Relaxed structures: AlBN2

Films of AlBN2 with (010) faces were cut to different thicknesses. Each has the bulk's composition, and bare surfaces. Indices refer to the conventional cell of the ordered crystal (Pc). The in-plane lattice was held at the bulk's, and all atoms relaxed.

AlBN2 (Pc), relaxed in HSE06:
{"group": "Pc", "cell": {"a": 3.126, "b": 5.571, "c": 4.74, "beta": 119.96}, "sites": [["Al", "2a", 0.157, 0.3583, 0.0594], ["B", "2a", 0.9699, 0.1101, 0.4826], ["N", "2a", 0.8762, 0.3538, 0.3257], ["N", "2a", 0.9915, 0.093, 0.7971]]}

AlBN2 (Pc), relaxed in PBEsol:
{"group": "Pc", "cell": {"a": 3.123, "b": 5.599, "c": 4.757, "beta": 120.25}, "sites": [["Al", "2a", 0.1569, 0.3585, 0.0589], ["B", "2a", 0.9714, 0.1101, 0.4833], ["N", "2a", 0.8781, 0.3533, 0.3265], ["N", "2a", 0.9883, 0.0927, 0.7961]]}

AlBN2 (Pc), relaxed in r2SCAN:
{"group": "Pc", "cell": {"a": 3.129, "b": 5.58, "c": 4.749, "beta": 120.01}, "sites": [["Al", "2a", 0.1572, 0.3587, 0.0595], ["B", "2a", 0.9698, 0.1101, 0.4828], ["N", "2a", 0.8763, 0.3539, 0.3251], ["N", "2a", 0.9913, 0.0934, 0.7974]]}

The (010) surface of AlBN2 (Pc), 5.6 Å film, relaxed in HSE06:
8
Lattice="3.1255 0.0012 0 -0.7596 4.1066 0 0 0 17.0438" pbc="T T F"
N -0.02 0.767 6.521
Al 1.547 1.646 6.743
B 3.075 0.135 7.863
N 1.665 2.937 8.026
N 0.482 0.884 9.018
B 1.133 2.188 9.181
Al -0.396 3.699 10.301
N 1.163 2.82 10.523

The (010) surface of AlBN2 (Pc), 5.6 Å film, relaxed in PBEsol:
8
Lattice="3.1231 0.0131 0 -0.7433 4.1057 0 0 0 17.0438" pbc="T T F"
N -0.011 0.754 6.504
Al 1.551 1.66 6.73
B 3.076 0.146 7.858
N 1.668 2.952 8.027
N 0.478 0.892 9.017
B 1.143 2.193 9.186
Al -0.382 3.706 10.314
N 1.179 2.814 10.54

The (010) surface of AlBN2 (Pc), 5.6 Å film, relaxed in r2SCAN:
8
Lattice="3.1291 0.003 0 -0.7581 4.1119 0 0 0 17.0438" pbc="T T F"
N -0.016 0.768 6.516
Al 1.552 1.652 6.732
B 3.077 0.136 7.862
N 1.664 2.942 8.021
N 0.479 0.884 9.023
B 1.134 2.19 9.182
Al -0.391 3.706 10.312
N 1.169 2.825 10.527

The (010) surface of AlBN2 (Pc), 11.3 Å film, relaxed in HSE06:
16
Lattice="3.1255 0.0012 0 -0.7596 4.1066 0 0 0 22.6755" pbc="T T F"
N -0.037 0.742 6.565
Al 1.528 1.619 6.77
B 3.07 0.1 7.905
N 1.615 2.923 8.04
N 0.501 0.848 9.055
B 1.133 2.161 9.178
N 1.227 2.796 10.534
Al -0.387 3.888 10.54
N 0.044 0.742 12.142
Al 1.556 1.835 12.135
B 3.075 0.109 13.498
N 1.684 2.902 13.621
N 0.432 0.869 14.635
B 1.127 2.152 14.77
Al -0.415 3.672 15.905
N 1.146 2.796 16.11

The (010) surface of AlBN2 (Pc), 11.3 Å film, relaxed in PBEsol:
16
Lattice="3.1231 0.0131 0 -0.7433 4.1057 0 0 0 22.6755" pbc="T T F"
N -0.03 0.729 6.535
Al 1.531 1.632 6.741
B 3.071 0.11 7.887
N 1.619 2.936 8.026
N 0.496 0.855 9.041
B 1.142 2.164 9.167
N 1.242 2.799 10.527
Al -0.37 3.891 10.537
N 0.052 0.74 12.148
Al 1.564 1.845 12.139
B 3.075 0.118 13.508
N 1.686 2.914 13.634
N 0.429 0.876 14.649
B 1.138 2.156 14.789
Al -0.403 3.679 15.934
N 1.16 2.789 16.141

The (010) surface of AlBN2 (Pc), 11.3 Å film, relaxed in r2SCAN:
16
Lattice="3.1291 0.003 0 -0.7581 4.1119 0 0 0 22.6755" pbc="T T F"
N -0.035 0.743 6.556
Al 1.533 1.625 6.754
B 3.073 0.101 7.899
N 1.619 2.926 8.032
N 0.498 0.849 9.054
B 1.134 2.164 9.174
N 1.232 2.803 10.533
Al -0.384 3.892 10.542
N 0.046 0.745 12.143
Al 1.559 1.838 12.134
B 3.078 0.109 13.502
N 1.684 2.906 13.621
N 0.433 0.868 14.643
B 1.129 2.155 14.776
Al -0.411 3.68 15.921
N 1.151 2.801 16.12

The (010) surface of AlBN2 (Pc), 16.9 Å film, relaxed in HSE06:
24
Lattice="3.1255 0.0012 0 -0.7596 4.1066 0 0 0 28.3071" pbc="T T F"
N -0.043 0.733 6.596
Al 1.522 1.611 6.8
B 3.062 0.091 7.936
N 1.607 2.914 8.07
N 0.492 0.84 9.087
B 1.124 2.153 9.207
N 1.219 2.788 10.563
Al -0.395 3.881 10.574
N 0.04 0.733 12.181
Al 1.548 1.826 12.161
B 3.088 0.089 13.539
N 1.653 2.904 13.638
N 0.47 0.85 14.669
B 1.146 2.142 14.769
N 1.223 2.787 16.126
Al -0.395 3.878 16.146
N 0.036 0.734 17.744
Al 1.547 1.828 17.733
B 3.067 0.101 19.1
N 1.675 2.893 19.221
N 0.424 0.86 20.237
B 1.12 2.144 20.371
Al -0.421 3.663 21.507
N 1.14 2.787 21.711

The (010) surface of AlBN2 (Pc), 16.9 Å film, relaxed in PBEsol:
24
Lattice="3.1231 0.0131 0 -0.7433 4.1057 0 0 0 28.3071" pbc="T T F"
N -0.037 0.721 6.552
Al 1.524 1.624 6.757
B 3.063 0.101 7.904
N 1.61 2.927 8.041
N 0.486 0.847 9.059
B 1.133 2.156 9.182
N 1.234 2.791 10.542
Al -0.379 3.884 10.556
N 0.047 0.73 12.173
Al 1.556 1.835 12.15
B 3.09 0.098 13.535
N 1.657 2.916 13.637
N 0.467 0.856 14.671
B 1.157 2.144 14.772
N 1.237 2.789 16.134
Al -0.378 3.881 16.157
N 0.044 0.732 17.765
Al 1.554 1.838 17.751
B 3.066 0.11 19.125
N 1.676 2.906 19.248
N 0.42 0.868 20.266
B 1.13 2.147 20.403
Al -0.409 3.67 21.55
N 1.153 2.78 21.755

The (010) surface of AlBN2 (Pc), 16.9 Å film, relaxed in r2SCAN:
24
Lattice="3.1291 0.003 0 -0.7581 4.1119 0 0 0 28.3071" pbc="T T F"
N -0.041 0.735 6.582
Al 1.526 1.617 6.779
B 3.065 0.092 7.926
N 1.61 2.917 8.057
N 0.489 0.841 9.081
B 1.126 2.156 9.198
N 1.224 2.795 10.557
Al -0.393 3.885 10.57
N 0.042 0.736 12.177
Al 1.551 1.828 12.155
B 3.091 0.09 13.538
N 1.655 2.908 13.634
N 0.469 0.85 14.673
B 1.147 2.145 14.769
N 1.227 2.793 16.131
Al -0.392 3.883 16.152
Al 1.551 1.831 17.737
N 0.039 0.737 17.75
B 3.069 0.101 19.109
N 1.675 2.898 19.226
N 0.425 0.86 20.25
B 1.122 2.147 20.382
Al -0.417 3.671 21.528
N 1.145 2.792 21.725
